Computed properties of HfTaMn2 (I41/amd)

This crystal was built from HfTaMn2 (P4/mmm) by rearranging the Hf and Ta atoms into a pattern of space group I41/amd.

Method
The geometry is from PBEsol (VASP, 500 eV cutoff) under symmetry constraints. Single-point runs followed with r2SCAN (VASP). Values from the machine-learned potential PET-OMat-S follow a separate relaxation.

Computing times, on virtual CPUs of a shared Intel Xeon server
Method | k-points | One run
PBEsol (VASP) | 5×5×5 | not given
r2SCAN (VASP) | 5×5×5 | not given
MGGAC (VASP) | 5×5×5 | not given
PET-OMat-S | n/a | under 1 s on 1 CPU
PBEsol+DMFT (w2dynamics) | 6×6×6 | 12 min on 8 CPUs
One run is the wall time to compute the 16-atom cell from scratch, at fixed geometry with those k-points, plus any analysis of its bands, orbitals and charges, which differs between methods. DMFT's k-points and times are for primitive cells, which can have fewer atoms, and one run covers its bands and all the iterations of its loop.

The formation energy's elemental references include antiferromagnetic fcc Mn. The spins were started parallel, and another order may lie lower.

Structure
The crystal is tetragonal (I41/amd). Its primitive cell in extended XYZ format, in Å:
16
Lattice="0 6.1363 0 -6.1363 0 0 3.0681 3.0681 6.1299" pbc="T T T"
Mn -4.566 1.57 1.597
Mn -1.57 1.57 1.597
Mn -4.566 4.566 1.597
Mn -1.57 4.566 1.597
Mn 1.57 7.634 4.662
Mn -1.57 7.634 4.662
Mn 1.57 4.638 4.662
Mn -1.57 4.638 4.662
Hf 0 6.136 0.06
Hf -3.068 6.136 0.07
Hf 0 6.136 3.135
Hf 0 3.068 3.125
Ta 0 3.068 0.056
Ta -3.068 3.068 0.073
Ta -3.068 6.136 3.138
Ta -3.068 3.068 3.121

Properties
Property | Method and value
Formation energy (eV/atom) | PBEsol gives −0.231, PET-OMat-S gives −0.231
Spin moment per atom (μB) | PBEsol gives 0.10, r2SCAN gives 0.13
Volume per atom (Å³) | PBEsol gives 14.43, PET-OMat-S gives 15.00
Bulk modulus (GPa) | PET-OMat-S gives 184

It has no band gap in PBEsol, and the states at the Fermi level are mainly Mn d. Dynamical mean-field theory (PBEsol+DMFT in w2dynamics; U = 6 eV and J = 0.76 eV on Mn d) describes the paramagnet at 600 K. Such results depend on U and J. The paramagnet is a Fermi liquid. It has a mass enhancement of 1.3 and no large unscreened d moment.

Stability
At 0 K, PET-OMat-S finds no imaginary vibration in a supercell of 64 atoms. In PBEsol another ordering, of space group P4/mmm, lies 6 meV/atom lower.